Relaxed structures: YbBiSb

Films of YbBiSb were cut with (010) or (100) faces. Each has the bulk's composition, and bare surfaces. Indices refer to the conventional cell of the ordered crystal (Amm2). The in-plane lattice was held at the bulk's, and all atoms relaxed.

The (100) surface of YbBiSb (Amm2), 11.4 Å film, relaxed in PBE:
15
Lattice="8.6427 -0.0003 0 -1.2052 4.4025 0 0 0 22.1031" pbc="T T F"
Bi 4.153 1.137 6.497
Sb 0.113 2.397 6.52
Yb 5.965 3.999 6.544
Yb 1.679 0.46 8.665
Sb 3.44 3.308 8.675
Bi 6.984 1.912 8.86
Bi 4.033 1.104 11.052
Sb 0.497 2.502 11.052
Yb 5.798 3.954 11.052
Bi 6.984 1.912 13.243
Yb 1.679 0.46 13.438
Sb 3.44 3.308 13.428
Bi 4.153 1.137 15.606
Sb 0.113 2.397 15.584
Yb 5.965 3.999 15.559
